Crystal record: Cr6Co16Si7 (I4/mmm)

The starting structure is that of Mn6Ni16Si7 (Fm-3m), with Mn replaced by Cr, and Ni replaced by Co.

Method
VASP relaxed the atoms and the lattice in PBE, with PBE PAW potentials (Si, Cr_pv, Co), a 520 eV cutoff, Gaussian smearing of 0.1 eV and 4×4×4 k-points along the computed cell's own vectors. The spins are collinear and spin–orbit coupling is left out, so no moment has an orbital part. An atom's moment is the part within a sphere round it, so the atoms' moments needn't add up to the cell's. In a test, such moments on V to Ni lay typically 0.2 to 0.4 μB from measured ordered moments. In a test, a search of spin orders like the one below ended with antiparallel spins for three in four known antiferromagnets, and with parallel ones for seven in eight ferromagnets.

Computing times, on virtual CPUs of a shared server
Method | k-points | Work | Runs | Total CPU time
PBE (VASP) | 4×4×4 | 1 cell of 29 atoms, relaxed | 13 | 15 h
A total includes any relaxation, mostly from another method's geometry, and further runs for band edges, spin states, other properties or references, whose cells and meshes can differ.

The relaxed crystal lies within 0.1 Å of the higher symmetry Fm-3m. In a test of crystals so near a higher symmetry, about one in twenty had stopped over 1 meV per atom short of its minimum. The PBE formation energy is against the pure elements, each relaxed by the same method, and has no fitted corrections. In a test on known compounds, such values lay typically 0.05 eV per atom from measured enthalpies, and over 0.18 in one case of ten. It doesn't show whether the crystal is stable against other compounds.

Results
Property | Method and value
Net spin moment of the 29-atom cell | PBE gives 0.12 μB
Formation energy | PBE gives −0.243 eV/atom
Volume | PBE gives 11.47 Å³ per atom

In PBE the state given has antiparallel spins that don't cancel, and no gap or one of under 0.1 eV. Its spins started with sizes of 3 μB on Cr. The crystal was first relaxed from a start with parallel spins, and two other patterns of signs were then tried at that geometry. The lower lay 127 meV per atom of Cr below the first state, so it was relaxed in its turn and is the one given. The first had parallel spins, with a net moment of 13.72 μB for this cell. An order that wasn't tried may lie lower. The relaxation kept the symmetry of the atoms and their starting spins. Any distortions of under 0.02 Å were then averaged out. The crystal started in the space group Fm-3m and ended in I4/mmm. That change may belong to this one state at 0 K, and need not be seen in a sample.

Structure
The crystal is tetragonal (I4/mmm). Its 29-atom cell in POSCAR format:
Cr6Co16Si7
1.0
0 5.4941 5.5014
5.5014 0 5.5014
5.5014 5.4941 0
Si Cr Co
7 6 16
Direct
0.5 0.5 0.5
0.5 0 0.5
0 0.5 0.5
0.5 0 0
0 0.5 0
0.5 0.5 0
0 0 0.5
0.7979 0.2021 0.7979
0.8004 0.1996 0.1996
0.1996 0.8004 0.8004
0.1996 0.1996 0.8004
0.8004 0.8004 0.1996
0.2021 0.7979 0.2021
0.8325 0.8334 0.8325
0.4983 0.1675 0.1666
0.1675 0.4983 0.1675
0.1666 0.1675 0.4983
0.8325 0.5017 0.8325
0.8334 0.8325 0.5017
0.5017 0.8325 0.8334
0.1675 0.1666 0.1675
0.6181 0.6177 0.6181
0.8539 0.3819 0.3823
0.3819 0.8539 0.3819
0.3823 0.3819 0.8539
0.6181 0.1461 0.6181
0.6177 0.6181 0.1461
0.1461 0.6181 0.6177
0.3819 0.3823 0.3819

Spin moments in μB, in the same order of atoms:
PBE: 0.00 0.00 0.01 0.01 0.00 −0.02 −0.02 2.57 2.65 2.65 −2.65 −2.65 −2.58 −0.13 −0.13 0.14 −0.13 −0.13 0.14 0.14 0.14 −0.07 −0.07 0.09 −0.07 −0.07 0.09 0.09 0.09